Relaxed structures: RbFe2As2

Films of RbFe2As2 with (101) faces were cut to different thicknesses. Each has the bulk's composition, and bare surfaces. Indices refer to the conventional cell of the ordered crystal (I4/mmm). The in-plane lattice was held at the bulk's, and all atoms relaxed.

The (101) surface of RbFe2As2 (I4/mmm), 7.2 Å film, spin-polarized, relaxed in PBEsol (VASP):
10
Lattice="3.6936 0 0 -1.8468 7.4891 0 0 0 19.0535" pbc="T T F"
As 0 5.64 6.476
Fe 1.847 4.533 7.177
Rb 0 0.924 7.382
Fe 0 4.799 8.704
As 1.847 3.414 9.194
As 0 6.806 9.859
Fe 1.847 5.422 10.349
Rb 0 1.807 11.671
Fe 0 5.688 11.877
As 1.847 4.581 12.577
